VRu2Ga (P42/mmc)

This crystal was derived from VRu2Ga (Fm-3m) by rearranging the V and Ga atoms into a pattern of space group P42/mmc.

We optimised the atoms and lattice with plane-wave r2SCAN in VASP, keeping the symmetry. We then ran TPSS (VASP) on the result. For comparison we relaxed it with PBEsol (GPAW) and the machine-learned potential PET-MAD-S 1.6.

Computing times, on virtual CPUs of a shared Intel Xeon server
Method | k-points | One run
r2SCAN (VASP) | 5×5×5 | not given
r2SCAN (GPAW) | 5×5×5 | 11 min on 8 CPUs
PBEsol (GPAW) | 5×5×5 | 2.3 min on 6 CPUs
TPSS (VASP) | 5×5×5 | not given
MS0 (VASP) | 5×5×5 | not given
PET-MAD-S 1.6 | n/a | under 1 s on 1 CPU
One run is the wall time to compute the 16-atom cell from scratch, at fixed geometry with those k-points, plus any analysis of its bands, orbitals and charges, which differs between methods.

The density of states is a broadened average over interpolated bands, and can be 20% or more from the value at the Fermi level itself.

Property | Method and value
Formation energy (eV/atom) | r2SCAN gives −0.488, PBEsol gives −0.411, PET-MAD-S 1.6 gives −0.458
Volume per atom (Å³) | r2SCAN gives 13.40, PBEsol gives 13.25, PET-MAD-S 1.6 gives 13.45
Bulk modulus (GPa) | PET-MAD-S 1.6 gives 210
Density of states within 0.4 eV of E_F (states/eV per atom) | r2SCAN gives 0.38, PBEsol gives 0.48, TPSS gives 0.45

It has no band gap in r2SCAN, and the states at the Fermi level are mainly V d and Ru d.

A sample of this composition has been made, with a cell that fits Fm-3m (quoted by Candan et al., 2018).

At 0 K, PET-MAD-S 1.6 finds no imaginary vibration at the zone centre. In r2SCAN another ordering, of space group Fm-3m, lies 72 meV/atom lower.

data_VRu2Ga
_symmetry_space_group_name_H-M 'P42/mmc'
_symmetry_Int_Tables_number 131
_cell_length_a 5.996
_cell_length_b 5.996
_cell_length_c 5.964
_cell_angle_alpha 90
_cell_angle_beta 90
_cell_angle_gamma 90
loop_
_atom_site_label
_atom_site_fract_x
_atom_site_fract_y
_atom_site_fract_z
V1 0 0.5 0
V2 0 0 0
Ga1 0.5 0.5 0
Ga2 0.5 0 0
Ru1 0.2462 0.2462 0.25